Ag4H3F (I4/mmm)

This crystal was built from K4H3F (I4/mmm) by replacing K by Ag.

r2SCAN: meta-GGA DFT, gave the structure
HSE06: hybrid DFT, relaxed for itself
PBEsol: plane-wave DFT, relaxed for itself
SevenNet-0: machine-learned potential, relaxed for itself

Computing times, on virtual CPUs of a shared AMD EPYC server
Method | k-points | One run
r2SCAN | 10×10×10 | 50 s on 1 CPU
PBEsol | 10×10×10 | 33 s on 1 CPU
r2SCAN+SOC | 10×10×10 | 46 s on 2 CPUs
HSE06 | 10×10×10 | 34 s on 12 CPUs
SevenNet-0 | n/a | under 1 s on 1 CPU
One run is the wall time to compute the 8-atom cell from scratch, at fixed geometry with those k-points, plus any analysis of its bands, orbitals and charges, which differs between methods.

A machine-learned potential finds that this structure, once disturbed, distorts and gains at least 155 meV per atom. HSE06 tends to make a metal's bands too wide and its moments too large, so a GGA is often nearer to measurement. The density of states is a broadened average over interpolated bands, and can be 20% or more from the value at the Fermi level itself.

Property | r2SCAN | HSE06 | PBEsol | SevenNet-0
Formation energy (eV/atom) | −0.039 | −0.014 | 0.006 | 0.058
Volume per atom (Å³) | 12.19 | 12.51 | 11.58 | 12.02
Density of states at E_F (states/eV per atom) | 0.05 | 0.03 | 0.06 | n/a
Highest phonon at Γ (cm⁻¹) | 1786 | 1723 | 1713 | 1763

It has no band gap in r2SCAN. It has none in HSE06 either.

At 0 K, r2SCAN finds it unstable, with imaginary vibration at the zone centre (down to 451i cm⁻¹).

The crystal is tetragonal (I4/mmm). Its primitive cell in extended XYZ format, in Å:
8
Lattice="-2.4649 2.4649 4.0124 2.4649 -2.4649 4.0124 2.4649 2.4649 -4.0124" pbc="T T T"
H 0 0 0
H 0 2.465 2.006
H 2.465 0 2.006
F 0 0 4.012
Ag 0 2.465 0
Ag 2.465 0 0
Ag 0 0 1.707
Ag 0 0 6.317